Relaxed structures: WMo3S8

One point defect at a time was put into WMo3S8: S vacancy (site 2 of 4); S-on-Mo antisite (site 3 of 3). The perfect cell has 24 atoms. Its lattice was held, and the atoms relaxed.

A neutral S vacancy (site 2 of 4) in WMo3S8 (Pmm2), 24-atom cell, relaxed in PBE+D3(BJ) (VASP):
23
Lattice="-6.2996 0 0 3.1498 0 5.4559 0 12.0853 0" pbc="T T T"
Mo -4.725 0.006 0.909
Mo -1.575 0.008 0.881
S -4.725 4.463 0.91
S -1.575 4.462 0.907
S -4.725 7.604 0.91
S -1.575 7.605 0.91
S -3.161 1.566 1.812
S 0.011 1.566 1.812
Mo -3.15 6.032 1.814
Mo 0 6.032 1.814
S -3.12 10.538 1.835
S -0.03 10.538 1.835
S -3.152 4.463 3.639
S 0.002 4.463 3.639
S -3.149 7.604 3.637
S 0 7.604 3.637
Mo -3.174 0.008 3.651
Mo 0.024 0.008 3.651
S -1.575 10.538 4.512
S 1.575 10.545 4.546
S -1.575 1.566 4.559
W -1.575 6.033 4.552
W 1.575 6.036 4.552

A neutral S-on-Mo antisite (site 3 of 3) in WMo3S8 (Pmm2), 24-atom cell, relaxed in PBE+D3(BJ) (VASP):
{"group": "Amm2", "cell": {"a": 12.085, "b": 6.3, "c": 10.912}, "sites": [["Mo", "2a", 0, 0, 0.3361], ["Mo", "2a", 0, 0, 0.836], ["Mo", "2b", 0.5, 0, 0.6703], ["Mo", "4d", 0, 0.2499, 0.0858], ["S", "2b", 0.5, 0, 0.1034], ["S", "4c", 0.1293, 0, 0.1694], ["S", "4c", 0.1296, 0, 0.669], ["S", "4c", 0.3705, 0, 0.8361], ["S", "4c", 0.3713, 0, 0.3366], ["S", "8f", 0.1297, 0.25, 0.4193], ["S", "8f", 0.3698, 0.2433, 0.5866], ["W", "4e", 0.5, 0.2414, 0.4184]]}
